Crystal record: WCrMn (Imma)

WCrMn was derived from WCrFe (Imma) by replacing Fe by Mn.

Structure relaxed by r2SCAN in the program VASP. Relaxed separately: PBEsol (GPAW) and the machine-learned potential PET-OMat-S.

Computing times, on virtual CPUs of a shared AMD EPYC server
Method | k-points | One run
r2SCAN (VASP) | 11×11×11 | not given
PBEsol (GPAW) | 11×11×11 | 2.6 min on 8 CPUs
PET-OMat-S | n/a | under 1 s on 1 CPU
One run is the wall time to compute the 6-atom cell from scratch, at fixed geometry with those k-points, plus any analysis of its bands, orbitals and charges, which differs between methods.

The properties listed below are for a state with no moment on Cr or Mn. The formation energy's elemental references include antiferromagnetic fcc Mn. The density of states is a broadened average over interpolated bands, and can be 20% or more from the value at the Fermi level itself.

Formation energy (eV/atom): r2SCAN gives 0.251, PET-OMat-S gives −0.035
Volume per atom (Å³): r2SCAN gives 12.50, PBEsol gives 12.41, PET-OMat-S gives 12.77
Bulk modulus (GPa): PET-OMat-S gives 243
Density of states at E_F (states/eV per atom): r2SCAN gives 1.31, PBEsol gives 1.47

It has no band gap in r2SCAN, and the states at the Fermi level are mainly Mn d, Cr d and W d.

At 0 K, PET-OMat-S finds no imaginary vibration in a supercell of 48 atoms. In r2SCAN it is unstable against its elements.

{"space_group": "Imma (No. 74)", "abc_angstrom": [4.685, 4.809, 6.659], "angles": [90, 90, 90], "sites": [["Cr", "4d", 0.25, 0.25, 0.75], ["Mn", "4a", 0, 0, 0], ["W", "4e", 0, 0.25, 0.378]]}